Relaxed structures: RuAl2

In RuAl2, every Ru atom was replaced by Cu or Mo. Each began in the structure of RuAl2, and the atoms and the lattice relaxed within its symmetry.

CuAl2 (I4/mmm), unstable to distortion according to a learned potential, relaxed in PBE (GPAW):
{"group": "I4/mmm", "cell": {"a": 2.774, "c": 11.504}, "sites": [["Al", "4e", 0, 0, 0.3454], ["Cu", "2a", 0, 0, 0]]}

MoAl2 (I4/mmm), unstable to distortion according to a learned potential, relaxed in PBE (GPAW):
{"group": "I4/mmm", "cell": {"a": 3.243, "c": 8.826}, "sites": [["Al", "4e", 0, 0, 0.3398], ["Mo", "2a", 0, 0, 0]]}

CuAl2 (I4/mmm), held on the lattice of RuAl2, relaxed in PBE (GPAW):
{"group": "I4/mmm", "cell": {"a": 3.154, "c": 8.476}, "sites": [["Al", "4e", 0, 0, 0.3411], ["Cu", "2a", 0, 0, 0]]}
